Monoclinic Co4PdNi from first principles

The starting structure is that of Co (Fm-3m), with 1/6 of the Co replaced by Ni and 1/6 of the Co replaced by Pd in one ordered arrangement.

We optimised the atoms and lattice with plane-wave PBEsol in our DFT code, keeping the symmetry. We then ran the hybrid HSE06 (our DFT code) on the result. For comparison we relaxed it with the machine-learned potential MACE-MPA-0.

Computing times, on virtual CPUs of a shared Intel Xeon server
Method | k-points | One run
PBEsol (our DFT code) | 14×14×14 | 3.2 min on 8 CPUs
r2SCAN (our DFT code) | 14×14×14 | 2.9 min on 8 CPUs
mBEEF (VASP) | 14×14×14 | not given
HSE06 (our DFT code) | 11×11×11 | 4.8 min on 16 CPUs
MACE-MPA-0 | n/a | under 1 s on 1 CPU
PBEsol+DMFT (w2dynamics) | 14×14×14 | not given
One run is the wall time to compute the 6-atom cell from scratch, at fixed geometry with those k-points, plus any analysis of its bands, orbitals and charges, which differs between methods. DMFT's k-points and times are for primitive cells, which can have fewer atoms, and one run covers its bands and all the iterations of its loop.

HSE06 tends to make a metal's bands too wide and its moments too large, so a GGA is often nearer to measurement. Bulk Co4PdNi was computed with parallel spins. At its relaxed geometry under PBEsol, the lower of two antiparallel starts ends about 40 meV per magnetic atom higher, and no other order was tried.

Formation energy (eV/atom): PBEsol gives 0.060, MACE-MPA-0 gives 0.062
Spin moment per atom (μB): PBEsol gives 1.28, HSE06 gives 1.50
Volume per atom (Å³): PBEsol gives 11.21, MACE-MPA-0 gives 11.83
Bulk modulus (GPa): MACE-MPA-0 gives 192

It has no band gap in PBEsol, and the states at the Fermi level are mainly Co d. It has none in HSE06 either. Dynamical mean-field theory (PBEsol+DMFT in w2dynamics; U = 7.3 eV and J = 0.88 eV on Co d; U = 8.5 eV and J = 0.93 eV on Ni d; U = 5.1 eV and J = 0.7 eV on Pd d) describes the paramagnet at 600 K. Such results depend on U and J. The paramagnet is a metal whose quasiparticles are damped, so its mass enhancement is rough. It has a mass enhancement of 2.7 and unscreened d moments of up to 1.2 μB.

At 0 K, MACE-MPA-0 finds no imaginary vibration in a supercell of 48 atoms. In PBEsol it is unstable against its elements.

The crystal is monoclinic (Cm). Its primitive cell in JSON:
{"lattice_angstrom": [[0.0, -2.5285, 0.0], [-4.1639, 1.2643, -0.0265], [-1.1766, 1.2643, -6.3945]], "species": ["Co", "Co", "Co", "Co", "Ni", "Pd"], "fractional": [[0.6636, 0.0041, 0.3232], [0.9992, 0.5138, 0.4845], [0.668, 0.4903, 0.8458], [0.3322, 0.4959, 0.1685], [0.003, 0.9944, 0.0116], [0.334, 0.0015, 0.6665]]}